Mg2ZnHg3Se3Te3 (Cm)

Mg2ZnHg3Se3Te3 was modelled from MgCdSeTe (R3m) by replacing 33.3% of the Mg by Zn in an ordered pattern, then replacing Cd by Hg.

Method
Structure relaxed by HSE06 in our DFT code. Relaxed separately: r2SCAN (our DFT code) and the machine-learned potential PET-MAD-S 1.6.

Computing times, on virtual CPUs of a shared AMD EPYC server
Method | k-points | One run
HSE06 (our DFT code) | 2×2×2 | 1.9 min on 1 CPU
r2SCAN (our DFT code) | 4×4×4 | 2.8 min on 2 CPUs
rSCAN (VASP) | 4×4×4 | not given
mTASK (VASP) | 4×4×4 | not given
PET-MAD-S 1.6 | n/a | under 1 s on 1 CPU
One run is the wall time to compute the 12-atom cell from scratch, at fixed geometry with those k-points, plus any analysis of its bands, orbitals and charges, which differs between methods. Semilocal runs correct the energies, forces and stresses of HSE06 (our DFT code) for a coarse k-mesh, and a single run's time leaves them out.

Spin-orbit coupling is left out of the properties listed below, though the crystal holds Hg and Te. The HSE06 k-mesh is coarse, which can put its gap about 0.05 eV off.

Structure
The crystal is monoclinic (Cm). Its primitive cell in POSCAR format:
Mg2ZnHg3Se3Te3
1.0
-2.2077 -1.2746 -7.189
-0.001 7.647 0.0004
6.621 3.8226 0.0009
Zn Mg Se Hg Te
1 2 3 3 3
Direct
0.994 0 0.9976
0.0033 0.3338 0.3339
0.0033 0.6662 0.6677
0.0898 0.3215 0.7075
0.0898 0.6785 0.029
0.0887 0 0.352
0.4613 0.3279 0.8249
0.4613 0.6721 0.1528
0.4606 0 0.4843
0.6208 0 0.8711
0.6134 0.3361 0.2049
0.6134 0.6639 0.541

Stability
At 0 K, HSE06 finds no imaginary vibration at the zone centre.

Properties
Property | Method and value
Band gap (eV) | HSE06 gives 0.84, r2SCAN gives 0.45
Formation energy (eV/atom) | HSE06 gives −0.665, r2SCAN gives −0.628, PET-MAD-S 1.6 gives −0.643
Volume per atom (Å³) | HSE06 gives 30.33, r2SCAN gives 30.25, PET-MAD-S 1.6 gives 30.35
Bulk modulus (GPa) | PET-MAD-S 1.6 gives 43

LDA in the program GPAW disagrees on the band gap, giving 0.00 eV. PBEsol in our DFT code disagrees on the band gap, giving 0.02 eV.